Relaxed structures: Bi2RuFeO6

Hydrostatic pressure was applied to Bi2RuFeO6. The atoms and the lattice relaxed at each pressure.

Bi2RuFeO6 (C2/m), spin-polarized, unstable to distortion according to a learned potential, relaxed in r2SCAN (VASP):
{"group": "C2/m", "cell": {"a": 5.913, "b": 5.437, "c": 7.899, "beta": 90.84}, "sites": [["Bi", "4i", 0.1007, 0, 0.2627], ["Fe", "2d", 0, 0.5, 0.5], ["O", "4e", 0.25, 0.25, 0], ["O", "4f", 0.25, 0.25, 0.5], ["O", "4i", 0.0317, 0.5, 0.7486], ["Ru", "2b", 0, 0.5, 0]]}

Bi2RuFeO6 (C2/m), spin-polarized, unstable to distortion according to a learned potential, relaxed in AM05 (SIESTA):
{"group": "C2/m", "cell": {"a": 5.625, "b": 5.388, "c": 8.008, "beta": 90.44}, "sites": [["Bi", "4i", 0.0489, 0, 0.264], ["Fe", "2d", 0, 0.5, 0.5], ["O", "4e", 0.25, 0.25, 0], ["O", "4f", 0.25, 0.25, 0.5], ["O", "4i", 0.0418, 0.5, 0.7519], ["Ru", "2b", 0, 0.5, 0]]}

Bi2RuFeO6 (C2/m), at 1.5 GPa, spin-polarized, relaxed in r2SCAN (VASP):
{"group": "C2/m", "cell": {"a": 5.883, "b": 5.421, "c": 7.877, "beta": 90.98}, "sites": [["Bi", "4i", 0.0972, 0, 0.2623], ["Fe", "2d", 0, 0.5, 0.5], ["O", "4e", 0.25, 0.25, 0], ["O", "4f", 0.25, 0.25, 0.5], ["O", "4i", 0.0326, 0.5, 0.7486], ["Ru", "2b", 0, 0.5, 0]]}

Bi2RuFeO6 (C2/m), at 1.5 GPa, spin-polarized, relaxed in PBEsol (VASP):
{"group": "C2/m", "cell": {"a": 5.671, "b": 5.318, "c": 7.943, "beta": 90.93}, "sites": [["Bi", "4i", 0.0704, 0, 0.2649], ["Fe", "2d", 0, 0.5, 0.5], ["O", "4e", 0.25, 0.25, 0], ["O", "4f", 0.25, 0.25, 0.5], ["O", "4i", 0.0396, 0.5, 0.7507], ["Ru", "2b", 0, 0.5, 0]]}

Bi2RuFeO6 (C2/m), at 1.5 GPa, spin-polarized, relaxed in AM05 (SIESTA):
{"group": "C2/m", "cell": {"a": 5.599, "b": 5.378, "c": 7.962, "beta": 90.59}, "sites": [["Bi", "4i", 0.0439, 0, 0.2637], ["Fe", "2d", 0, 0.5, 0.5], ["O", "4e", 0.25, 0.25, 0], ["O", "4f", 0.25, 0.25, 0.5], ["O", "4i", 0.0431, 0.5, 0.7511], ["Ru", "2b", 0, 0.5, 0]]}

Bi2RuFeO6 (C2/m), at 3 GPa, spin-polarized, relaxed in r2SCAN (VASP):
{"group": "C2/m", "cell": {"a": 5.852, "b": 5.406, "c": 7.857, "beta": 91.11}, "sites": [["Bi", "4i", 0.0935, 0, 0.2621], ["Fe", "2d", 0, 0.5, 0.5], ["O", "4e", 0.25, 0.25, 0], ["O", "4f", 0.25, 0.25, 0.5], ["O", "4i", 0.0335, 0.5, 0.7486], ["Ru", "2b", 0, 0.5, 0]]}

Bi2RuFeO6 (C2/m), at 3 GPa, spin-polarized, relaxed in PBEsol (VASP) (doubtful):
{"group": "C2/m", "cell": {"a": 5.641, "b": 5.306, "c": 7.9, "beta": 91.11}, "sites": [["Bi", "4i", 0.065, 0, 0.2646], ["Fe", "2d", 0, 0.5, 0.5], ["O", "4e", 0.25, 0.25, 0], ["O", "4f", 0.25, 0.25, 0.5], ["O", "4i", 0.0415, 0.5, 0.75], ["Ru", "2b", 0, 0.5, 0]]}

Bi2RuFeO6 (C2/m), at 3 GPa, spin-polarized, relaxed in AM05 (SIESTA) (doubtful):
{"group": "C2/m", "cell": {"a": 5.571, "b": 5.366, "c": 7.926, "beta": 90.71}, "sites": [["Bi", "4i", 0.0392, 0, 0.2635], ["Fe", "2d", 0, 0.5, 0.5], ["O", "4e", 0.25, 0.25, 0], ["O", "4f", 0.25, 0.25, 0.5], ["O", "4i", 0.0442, 0.5, 0.7505], ["Ru", "2b", 0, 0.5, 0]]}

Bi2RuFeO6 (C2/m), at 4.5 GPa, spin-polarized, relaxed in r2SCAN (VASP):
{"group": "C2/m", "cell": {"a": 5.823, "b": 5.393, "c": 7.837, "beta": 91.24}, "sites": [["Bi", "4i", 0.0899, 0, 0.2618], ["Fe", "2d", 0, 0.5, 0.5], ["O", "4e", 0.25, 0.25, 0], ["O", "4f", 0.25, 0.25, 0.5], ["O", "4i", 0.0345, 0.5, 0.7487], ["Ru", "2b", 0, 0.5, 0]]}

Bi2RuFeO6 (C2/m), at 4.5 GPa, spin-polarized, relaxed in PBEsol (VASP) (doubtful):
{"group": "C2/m", "cell": {"a": 5.622, "b": 5.307, "c": 7.794, "beta": 91.69}, "sites": [["Bi", "4i", 0.0577, 0, 0.2635], ["Fe", "2d", 0, 0.5, 0.5], ["O", "4e", 0.25, 0.25, 0], ["O", "4f", 0.25, 0.25, 0.5], ["O", "4i", 0.0454, 0.5, 0.7477], ["Ru", "2b", 0, 0.5, 0]]}

Bi2RuFeO6 (C2/m), at 4.5 GPa, spin-polarized, relaxed in AM05 (SIESTA) (doubtful):
{"group": "C2/m", "cell": {"a": 5.549, "b": 5.356, "c": 7.873, "beta": 90.95}, "sites": [["Bi", "4i", 0.0345, 0, 0.2631], ["Fe", "2d", 0, 0.5, 0.5], ["O", "4e", 0.25, 0.25, 0], ["O", "4f", 0.25, 0.25, 0.5], ["O", "4i", 0.0455, 0.5, 0.7493], ["Ru", "2b", 0, 0.5, 0]]}
